Relaxed structures: TiCo

In TiCo, every Co atom was replaced by Cu or Ru. Each began in the structure of TiCo, and the atoms and the lattice relaxed within its symmetry.

TiRu (Pm-3m), held on the lattice of TiCo, relaxed in PBEsol (VASP):
{"group": "Pm-3m", "cell": {"a": 2.938}, "sites": [["Ru", "1b", 0.5, 0.5, 0.5], ["Ti", "1a", 0, 0, 0]]}
